Tetragonal K2SCl4 from first principles

K2SCl4 was built from K2TeI4 (I4/mmm) by replacing I by Cl, then replacing Te by S.

Structure relaxed by HSE06 in our DFT code. Relaxed separately: r2SCAN (our DFT code), the machine-learned potential SevenNet-l3i5 and LAK (VASP).

Computing times, on virtual CPUs of a shared AMD EPYC server
Method | k-points | One run
HSE06 (our DFT code) | 5×5×5 | 60 s on 2 CPUs
r2SCAN (our DFT code) | 5×5×5 | 27 s on 1 CPU
LAK (VASP) | 5×5×5 | not given
PBE0 (our DFT code) | 3×3×3 | 44 s on 1 CPU
SevenNet-l3i5 | n/a | under 1 s on 1 CPU
One run is the wall time to compute the 7-atom cell from scratch, at fixed geometry with those k-points, plus any analysis of its bands, orbitals and charges, which differs between methods. Semilocal runs correct the energies, forces and stresses of PBE0 (our DFT code) for a coarse k-mesh, and a single run's time leaves them out.

The formation energy's elemental references include the S8 molecule.

The crystal is tetragonal (I4/mmm). Its primitive cell in JSON:
{"lattice_angstrom": [[-3.5639, 3.5639, 4.2022], [3.5639, -3.5639, 4.2022], [3.5639, 3.5639, -4.2022]], "species": ["K", "K", "S", "Cl", "Cl", "Cl", "Cl"], "fractional": [[0.75, 0.25, 0.5], [0.25, 0.75, 0.5], [0.0, 0.0, 0.0], [0.2323, 0.2323, 0.4647], [0.7677, 0.7677, 0.5353], [0.2323, 0.7677, 0.0], [0.7677, 0.2323, 0.0]]}

K has 8 Cl at 3.29 Å; S has 4 Cl at 2.34 Å.

Property | Method and value
Band gap (eV) | HSE06 gives 3.60, r2SCAN gives 2.49, LAK gives 2.55
Formation energy (eV/atom) | HSE06 gives −1.199, r2SCAN gives −1.343, SevenNet-l3i5 gives −1.202, LAK gives −1.370
Volume per atom (Å³) | HSE06 gives 30.50, r2SCAN gives 29.33, SevenNet-l3i5 gives 30.55, LAK gives 28.31
Bulk modulus (GPa) | SevenNet-l3i5 gives 10
Harmonic-mean electron mass (m_e) | r2SCAN gives 0.841
Shear modulus (GPa) | SevenNet-l3i5 gives 5

In HSE06 the gap is indirect. The cohesive energies that follow leave out zero-point motion and spin-orbit coupling. Auxiliary-field quantum Monte Carlo (AFQMC, in our DFT code with VASP) gives a cohesive energy of 2.75 ± 0.08 eV/atom at the HSE06 geometry, while PBEsol gives 2.89, r2SCAN gives 2.74, Hartree-Fock gives 1.57 and the RPA on Hartree-Fock's orbitals gives 2.49.

At 0 K, HSE06 finds no imaginary vibration at the zone centre, though SevenNet-l3i5 finds it unstable, with imaginary vibration in a supercell of 56 atoms (down to 36i cm⁻¹).